Crystal record: Eu2Ni2Sn (P4/mbm)

The starting structure is that of Ho2Ni2Sn (P4/mbm), with Ho replaced by Eu.

VASP relaxed the atoms and the lattice in PBE+U, with PBE PAW potentials (Ni_pv, Sn_d, Eu), a 520 eV cutoff, Gaussian smearing of 0.1 eV, U = 6 eV on Eu f and 4×4×7 k-points along the computed cell's own vectors. The spins are collinear and spin–orbit coupling is left out, so no moment has an orbital part. An atom's moment is the part within a sphere round it, so the atoms' moments needn't add up to the cell's. In a test, a search of spin orders like the one below ended with antiparallel spins for three in four known antiferromagnets, and with parallel ones for seven in eight ferromagnets.

Computing times, on virtual CPUs of a shared server
Method | k-points | Work | Runs | Total CPU time
PBE+U (VASP) | 4×4×7 | 1 cell of 10 atoms, relaxed | 8 | 40 h
A total includes any relaxation, mostly from another method's geometry, and further runs for band edges, spin states, other properties or references, whose cells and meshes can differ.

The atoms moved far, or the cell changed much in shape, as it relaxed. So its bonds may not be those of the starting structure. The PBE+U formation energy is against the pure elements, each relaxed by the same method, and has no fitted corrections. In a test on known compounds, such values lay typically 0.05 eV per atom from measured enthalpies, and over 0.18 in one case of ten. It doesn't show whether the crystal is stable against other compounds.

The crystal is tetragonal, P4/mbm (No. 127), with a = 7.106 Å, c = 4.449 Å. These and the sites are of the conventional cell, and the computed one has 10 atoms.

Element | Site | Position | Spin moment in PBE+U (μB)
Ni | 4g | 0.3814, 0.1186, 0 | −0.13
Sn | 2a | 0, 0, 0 | −0.02
Eu | 4h | 0.1803, 0.3197, 1/2 | 6.74

Net spin moment of the 10-atom cell: PBE+U gives 28.35 μB
Formation energy: PBE+U gives −0.246 eV/atom
Volume: PBE+U gives 22.47 Å³ per atom

In PBE+U the state given has parallel spins, and no gap or one of under 0.1 eV. Its spins started with sizes of 1.5 μB on Ni and 7 μB on Eu. The crystal was first relaxed from a start with the spin of Eu opposed to those of the 3d metals, and two other patterns of signs were then tried at that geometry. The first state is the one given. The nearest other had antiparallel spins that cancel, and lay 10 meV per atom of Eu above it. So small a difference leaves the true order open. The relaxation kept the symmetry of the atoms and their starting spins. Any distortions of under 0.02 Å were then averaged out.